Relaxed structures: Sc2NiIn8

In Sc2NiIn8, every Ni atom was replaced by Co or Au. Each began in the structure of Sc2NiIn8, and the atoms and the lattice relaxed within its symmetry.

Sc2NiIn8 (P4/mmm), relaxed in PBEsol (our DFT code):
{"group": "P4/mmm", "cell": {"a": 4.476, "c": 11.634}, "sites": [["In", "2e", 0, 0.5, 0.5], ["In", "2h", 0.5, 0.5, 0.3091], ["In", "4i", 0, 0.5, 0.1251], ["Ni", "1a", 0, 0, 0], ["Sc", "2g", 0, 0, 0.3108]]}

Sc2NiIn8 (P4/mmm), relaxed in SG4 (VASP):
{"group": "P4/mmm", "cell": {"a": 4.477, "c": 11.64}, "sites": [["In", "2e", 0, 0.5, 0.5], ["In", "2h", 0.5, 0.5, 0.3092], ["In", "4i", 0, 0.5, 0.125], ["Ni", "1a", 0, 0, 0], ["Sc", "2g", 0, 0, 0.3109]]}

Sc2NiIn8 (P4/mmm), relaxed in r2SCAN+rVV10 (our DFT code):
{"group": "P4/mmm", "cell": {"a": 4.485, "c": 11.684}, "sites": [["In", "2e", 0, 0.5, 0.5], ["In", "2h", 0.5, 0.5, 0.3084], ["In", "4i", 0, 0.5, 0.1246], ["Ni", "1a", 0, 0, 0], ["Sc", "2g", 0, 0, 0.3111]]}

Sc2NiIn8 (P4/mmm), relaxed in HSE06 (our DFT code):
{"group": "P4/mmm", "cell": {"a": 4.516, "c": 11.739}, "sites": [["In", "2e", 0, 0.5, 0.5], ["In", "2h", 0.5, 0.5, 0.308], ["In", "4i", 0, 0.5, 0.1244], ["Ni", "1a", 0, 0, 0], ["Sc", "2g", 0, 0, 0.3112]]}

Sc2CoIn8 (P4/mmm), relaxed in PBEsol (our DFT code):
{"group": "P4/mmm", "cell": {"a": 4.444, "c": 11.723}, "sites": [["Co", "1a", 0, 0, 0], ["In", "2e", 0, 0.5, 0.5], ["In", "2h", 0.5, 0.5, 0.3091], ["In", "4i", 0, 0.5, 0.1229], ["Sc", "2g", 0, 0, 0.3086]]}

Sc2CoIn8 (P4/mmm), relaxed in SG4 (VASP):
{"group": "P4/mmm", "cell": {"a": 4.446, "c": 11.729}, "sites": [["Co", "1a", 0, 0, 0], ["In", "2e", 0, 0.5, 0.5], ["In", "2h", 0.5, 0.5, 0.3092], ["In", "4i", 0, 0.5, 0.1228], ["Sc", "2g", 0, 0, 0.3087]]}

Sc2CoIn8 (P4/mmm), relaxed in r2SCAN+rVV10 (our DFT code):
{"group": "P4/mmm", "cell": {"a": 4.457, "c": 11.759}, "sites": [["Co", "1a", 0, 0, 0], ["In", "2e", 0, 0.5, 0.5], ["In", "2h", 0.5, 0.5, 0.3084], ["In", "4i", 0, 0.5, 0.1226], ["Sc", "2g", 0, 0, 0.309]]}

Sc2CoIn8 (P4/mmm), relaxed in HSE06 (our DFT code):
{"group": "P4/mmm", "cell": {"a": 4.472, "c": 11.849}, "sites": [["Co", "1a", 0, 0, 0], ["In", "2e", 0, 0.5, 0.5], ["In", "2h", 0.5, 0.5, 0.308], ["In", "4i", 0, 0.5, 0.1219], ["Sc", "2g", 0, 0, 0.309]]}

Sc2AuIn8 (P4/mmm), relaxed in PBEsol (our DFT code):
{"group": "P4/mmm", "cell": {"a": 4.611, "c": 11.668}, "sites": [["Au", "1a", 0, 0, 0], ["In", "2e", 0, 0.5, 0.5], ["In", "2h", 0.5, 0.5, 0.3154], ["In", "4i", 0, 0.5, 0.1375], ["Sc", "2g", 0, 0, 0.3168]]}

Sc2AuIn8 (P4/mmm), relaxed in SG4 (VASP):
{"group": "P4/mmm", "cell": {"a": 4.607, "c": 11.681}, "sites": [["Au", "1a", 0, 0, 0], ["In", "2e", 0, 0.5, 0.5], ["In", "2h", 0.5, 0.5, 0.3154], ["In", "4i", 0, 0.5, 0.137], ["Sc", "2g", 0, 0, 0.3166]]}

Sc2AuIn8 (P4/mmm), relaxed in r2SCAN+rVV10 (our DFT code):
{"group": "P4/mmm", "cell": {"a": 4.612, "c": 11.749}, "sites": [["Au", "1a", 0, 0, 0], ["In", "2e", 0, 0.5, 0.5], ["In", "2h", 0.5, 0.5, 0.3144], ["In", "4i", 0, 0.5, 0.1368], ["Sc", "2g", 0, 0, 0.3174]]}

Sc2AuIn8 (P4/mmm), relaxed in HSE06 (our DFT code):
{"group": "P4/mmm", "cell": {"a": 4.653, "c": 11.801}, "sites": [["Au", "1a", 0, 0, 0], ["In", "2e", 0, 0.5, 0.5], ["In", "2h", 0.5, 0.5, 0.3147], ["In", "4i", 0, 0.5, 0.1366], ["Sc", "2g", 0, 0, 0.3163]]}
